Relaxed structures: BaCa2LaCu

One point defect at a time was put into BaCa2LaCu: Ba vacancy; La interstitial; Ar interstitial. The perfect cell has 30 atoms. Its lattice was held, and the atoms relaxed.

BaCa2LaCu (P4/mmm), relaxed in PBEsol:
{"group": "P4/mmm", "cell": {"a": 5.802, "c": 5.56}, "sites": [["Ba", "1a", 0, 0, 0], ["Ca", "2e", 0, 0.5, 0.5], ["Cu", "1d", 0.5, 0.5, 0.5], ["La", "1c", 0.5, 0.5, 0]]}

A neutral Ba vacancy in BaCa2LaCu (P4/mmm), 30-atom cell, relaxed in PBEsol:
{"group": "C2/m", "cell": {"a": 16.072, "b": 11.604, "c": 12.543, "beta": 106.23}, "sites": [["Ba", "2b", 0, 0.5, 0], ["Ba", "4i", 0.1565, 0.5, 0.6759], ["Ba", "4i", 0.1565, 0, 0.6464], ["Ca", "4f", 0.25, 0.25, 0.5], ["Ca", "4i", 0.0864, 0, 0.3107], ["Ca", "4i", 0.0893, 0.5, 0.3377], ["Ca", "4i", 0.2371, 0, 0.9979], ["Ca", "8j", 0.0771, 0.2363, 0.8442], ["Cu", "4e", 0.25, 0.25, 0], ["Cu", "8j", 0.0838, 0.2496, 0.3327], ["La", "4h", 0, 0.2541, 0.5], ["La", "8j", 0.1768, 0.2652, 0.174]]}

A neutral Ba vacancy in BaCa2LaCu (P4/mmm), 30-atom cell, relaxed in r2SCAN:
{"group": "C2/m", "cell": {"a": 16.349, "b": 11.872, "c": 12.711, "beta": 105.6}, "sites": [["Ba", "2b", 0, 0.5, 0], ["Ba", "4i", 0.1563, 0.5, 0.676], ["Ba", "4i", 0.1566, 0, 0.6442], ["Ca", "4f", 0.25, 0.25, 0.5], ["Ca", "4i", 0.086, 0, 0.3093], ["Ca", "4i", 0.0892, 0.5, 0.3379], ["Ca", "4i", 0.236, 0, 0.9977], ["Ca", "8j", 0.0769, 0.2358, 0.8442], ["Cu", "4e", 0.25, 0.25, 0], ["Cu", "8j", 0.0839, 0.2494, 0.3324], ["La", "4h", 0, 0.2538, 0.5], ["La", "8j", 0.1777, 0.2668, 0.174]]}

A neutral La interstitial in BaCa2LaCu (P4/mmm), 30-atom cell, relaxed in PBEsol:
31
Lattice="-5.8019 5.8019 5.56 -5.8019 -5.8019 5.56 5.8019 0 11.12" pbc="T T T"
Ca -2.657 -0.004 2.832
Ba 1.031 -0.003 5.129
La -2.464 -2.585 5.693
La -2.465 2.584 5.673
Ba -5.997 -0.039 5.861
Ca -5.58 3.141 8.024
Ca -5.572 -3.154 8.094
Ca -2.818 -0.012 8.325
Ca 0.26 2.125 8.296
Cu -8.473 -2.576 8.41
Ca 0.237 -2.229 8.384
Cu -8.448 2.606 8.428
Ca 3.327 -0.027 8.561
Cu -2.675 2.98 8.645
Cu -2.674 -3.02 8.738
Ba -6.914 0.008 9.772
Ba -10.911 0.024 10.989
La -1.27 -3.798 11.226
La -3.85 1.991 11.208
Ba -0.969 3.997 11.151
La -3.832 -1.94 11.254
Ba -0.484 -0.011 11.69
Ca -7.581 0.029 13.491
Cu -2.634 -2.827 13.733
Cu -2.641 2.775 13.743
Ca 0.298 -2.725 14.322
Ca 0.285 2.702 14.421
Ca -3.596 0.011 14.507
La -2.758 -3.175 16.707
La -2.914 3.124 16.712
Ca -3.892 0.029 18.462

A neutral Ar interstitial in BaCa2LaCu (P4/mmm), 30-atom cell, relaxed in PBEsol:
31
Lattice="-5.8019 5.8019 5.56 -5.8019 -5.8019 5.56 5.8019 0 11.12" pbc="T T T"
Ca -2.813 -0.092 2.765
Ba -5.488 -0.098 5.519
Ba -5.73 5.707 5.538
La -2.828 -2.991 5.564
Ba 0 -0.095 5.56
La -2.83 2.802 5.563
Ca -5.812 -2.968 8.287
Cu -2.901 -2.993 8.34
Ca -5.812 2.779 8.286
Cu -2.901 2.809 8.34
Ca -2.858 -0.092 8.38
Ca 2.813 -0.092 8.355
Ca 0.01 2.834 8.393
Ca -8.666 -0.092 8.591
La -2.972 -3 11.117
Ba -5.802 -0.096 11.12
Ba -0.072 -0.095 11.142
La -2.974 2.811 11.116
Ca -2.938 -0.092 13.649
Cu -2.887 -2.972 13.91
Ca 0 -2.996 13.899
Ca -8.746 -0.092 13.86
Cu -2.887 2.789 13.909
Ca 0 2.806 13.901
Cu 2.887 2.83 13.89
Ca -5.792 2.779 13.954
La -2.901 -3.278 16.68
Ba -6.116 -0.098 16.721
Ar -2.901 -0.092 16.68
La -2.901 3.093 16.68
Cu -2.915 2.789 19.451

A neutral Ar interstitial in BaCa2LaCu (P4/mmm), 30-atom cell, relaxed in r2SCAN:
31
Lattice="-5.936 5.936 5.6201 -5.936 -5.936 5.6201 5.936 0 11.2402" pbc="T T T"
Ca -2.866 -0.095 2.794
La -2.87 -3.048 5.622
Ba -5.615 -0.097 5.559
Ba 0 -0.096 5.62
La -2.871 2.857 5.623
Ba -5.82 5.84 5.566
Cu -2.967 -3.064 8.43
Ca -5.945 -3.042 8.363
Ca 2.866 -0.095 8.446
Ca -5.948 2.849 8.364
Cu -2.969 2.872 8.431
Ca -2.933 -0.096 8.468
Ca 0.009 2.894 8.497
Ca -8.84 -0.095 8.664
La -3.065 -3.079 11.237
Ba -5.936 -0.097 11.24
La -3.066 2.887 11.239
Ba -0.116 -0.096 11.295
Ca -3.031 -0.095 13.816
Ca -8.939 -0.096 14.013
Cu 2.95 2.9 14.039
Ca -0.001 -3.064 14.05
Cu -2.95 -3.036 14.062
Ca -5.924 2.849 14.116
Cu -2.947 2.847 14.063
Ca 0.001 2.872 14.05
La -2.968 -3.412 16.86
Ba -6.257 -0.097 16.921
Ar -2.968 -0.096 16.86
La -2.968 3.22 16.86
Cu -2.989 2.847 19.658
